CeAu2Al (Fm-3m)

CeAu2Al was built from CeAu2In (Fm-3m) by replacing In by Al.

How was it computed?
PBEsol: plane-wave DFT (GPAW), gave the structure
PET-OMat-S: machine-learned potential, relaxed for itself
TASK: meta-GGA DFT (VASP), at the PBEsol geometry

Computing times, on virtual CPUs of a shared Intel Xeon server
Method | k-points | One run
PBEsol (GPAW) | 10×10×10 | 2.9 min on 8 CPUs
TASK (VASP) | 10×10×10 | not given
r2SCAN (our DFT code) | 10×10×10 | not given
PET-OMat-S | n/a | under 1 s on 1 CPU
One run is the wall time to compute the 4-atom cell from scratch, at fixed geometry with those k-points, plus any analysis of its bands, orbitals and charges, which differs between methods.

A machine-learned potential finds that this structure, once disturbed, distorts and gains at least 42 meV per atom. TASK is a meta-GGA for band gaps, whose exchange depends strongly on the kinetic energy density, with LDA correlation. The density of states is a broadened average over interpolated bands, and can be 20% or more from the value at the Fermi level itself. The spins were started parallel, and another order may lie lower. A review of the runs doubts the density of states from PBEsol (GPAW) and LDA (VASP), as the average over energy may be far from the value at the Fermi level itself, and can even change the other way.

Where are the atoms?
The crystal is cubic (Fm-3m). Its primitive cell in fractional coordinates:
a, b, c = 4.86, 4.86, 4.86 Å; α, β, γ = 60°, 60°, 60°
Al 0.5 0.5 0.5
Ce 0 0 0
Au 0.25 0.25 0.25
Au 0.75 0.75 0.75

What does the calculation predict?
Property | Method and value
Formation energy (eV/atom) | PBEsol gives −0.583, PET-OMat-S gives −0.612
Spin moment per atom (μB) | PBEsol gives 0.06, TASK gives 0.20
Volume per atom (Å³) | PBEsol gives 20.29, PET-OMat-S gives 21.10
Density of states at E_F (states/eV per atom) | PBEsol gives 1.45, TASK gives 0.84
Highest phonon at Γ (cm⁻¹) | PET-OMat-S gives 159

It has no band gap in PBEsol, and the states at the Fermi level are mainly Ce f. In VASP, PBEsol gives a spin moment per atom of 0.12 μB and a density of states at E_F of 1.33 states/eV per atom. PBEsol in our DFT code has no result, as its electronic state failed the program's own checks. The hybrid HSE06 in our DFT code has no result, as its electronic state failed the program's own checks.

What is known of its stability?
At 0 K, PBEsol in the program VASP finds it unstable against strain.